Relaxed structures: Ca2Au2AsSb

Biaxial strain was applied to Ca2Au2AsSb in the (0001) plane. Positive strain is tensile. The atoms and the rest of the lattice relaxed, so that the only stress is the imposed one.

Ca2Au2AsSb (P3m1), relaxed in r2SCAN (VASP):
{"group": "P3m1", "cell": {"a": 4.536, "c": 8.074}, "sites": [["As", "1a", 0, 0, 0.2508], ["Au", "1a", 0, 0, 0.7132], ["Au", "1c", "2/3", "1/3", 0.2268], ["Ca", "1b", "1/3", "2/3", 0.4797], ["Ca", "1b", "1/3", "2/3", 0.9996], ["Sb", "1c", "2/3", "1/3", 0.7553]]}

Ca2Au2AsSb (P3m1), +1% biaxial strain in the (0001) plane, relaxed in r2SCAN (VASP):
{"group": "P3m1", "cell": {"a": 4.581, "c": 8.013}, "sites": [["As", "1a", 0, 0, 0.2515], ["Au", "1a", 0, 0, 0.7147], ["Au", "1c", "2/3", "1/3", 0.226], ["Ca", "1b", "1/3", "2/3", 0.4795], ["Ca", "1b", "1/3", "2/3", 0.9992], ["Sb", "1c", "2/3", "1/3", 0.7545]]}

Ca2Au2AsSb (P3m1), +1% biaxial strain in the (0001) plane, relaxed in PBEsol (Quantum ESPRESSO):
{"group": "P3m1", "cell": {"a": 4.568, "c": 7.567}, "sites": [["As", "1a", 0, 0, 0.2733], ["Au", "1a", 0, 0, 0.6941], ["Au", "1c", "2/3", "1/3", 0.2081], ["Ca", "1b", "1/3", "2/3", 0.4806], ["Ca", "1b", "1/3", "2/3", 0.9992], ["Sb", "1c", "2/3", "1/3", 0.7701]]}

Ca2Au2AsSb (P3m1), +2% biaxial strain in the (0001) plane, relaxed in r2SCAN (VASP):
{"group": "P3m1", "cell": {"a": 4.626, "c": 7.946}, "sites": [["As", "1a", 0, 0, 0.2536], ["Au", "1a", 0, 0, 0.7145], ["Au", "1c", "2/3", "1/3", 0.2238], ["Ca", "1b", "1/3", "2/3", 0.4795], ["Ca", "1b", "1/3", "2/3", 0.9989], ["Sb", "1c", "2/3", "1/3", 0.7551]]}

Ca2Au2AsSb (P3m1), +2% biaxial strain in the (0001) plane, relaxed in PBEsol (Quantum ESPRESSO):
{"group": "P3m1", "cell": {"a": 4.613, "c": 7.439}, "sites": [["As", "1a", 0, 0, 0.2788], ["Au", "1a", 0, 0, 0.6903], ["Au", "1c", "2/3", "1/3", 0.2027], ["Ca", "1b", "1/3", "2/3", 0.481], ["Ca", "1b", "1/3", "2/3", 0.9996], ["Sb", "1c", "2/3", "1/3", 0.773]]}

Ca2Au2AsSb (P3m1), +3% biaxial strain in the (0001) plane, relaxed in r2SCAN (VASP):
{"group": "P3m1", "cell": {"a": 4.672, "c": 7.86}, "sites": [["As", "1a", 0, 0, 0.2572], ["Au", "1a", 0, 0, 0.7125], ["Au", "1c", "2/3", "1/3", 0.2203], ["Ca", "1b", "1/3", "2/3", 0.4796], ["Ca", "1b", "1/3", "2/3", 0.9988], ["Sb", "1c", "2/3", "1/3", 0.757]]}

Ca2Au2AsSb (P3m1), +3% biaxial strain in the (0001) plane, relaxed in PBEsol (Quantum ESPRESSO):
{"group": "P3m1", "cell": {"a": 4.659, "c": 7.337}, "sites": [["As", "1a", 0, 0, 0.2829], ["Au", "1a", 0, 0, 0.6871], ["Au", "1c", "2/3", "1/3", 0.1979], ["Ca", "1b", "1/3", "2/3", 0.0004], ["Ca", "1b", "1/3", "2/3", 0.4818], ["Sb", "1c", "2/3", "1/3", 0.7753]]}

Ca2Au2AsSb (P3m1), +3% biaxial strain in the (0001) plane, other dimensions held, relaxed in r2SCAN (VASP):
{"group": "P3m1", "cell": {"a": 4.672, "c": 8.075}, "sites": [["As", "1a", 0, 0, 0.2492], ["Au", "1a", 0, 0, 0.7194], ["Au", "1c", "2/3", "1/3", 0.2274], ["Ca", "1b", "1/3", "2/3", 0.4793], ["Ca", "1b", "1/3", "2/3", 0.9991], ["Sb", "1c", "2/3", "1/3", 0.751]]}

Ca2Au2AsSb (P3m1), +3% biaxial strain in the (0001) plane, other dimensions held, relaxed in PBEsol (Quantum ESPRESSO):
{"group": "P3m1", "cell": {"a": 4.659, "c": 7.692}, "sites": [["As", "1a", 0, 0, 0.2713], ["Au", "1a", 0, 0, 0.6972], ["Au", "1c", "2/3", "1/3", 0.209], ["Ca", "1b", "1/3", "2/3", 0.481], ["Ca", "1b", "1/3", "2/3", 0.9997], ["Sb", "1c", "2/3", "1/3", 0.7672]]}
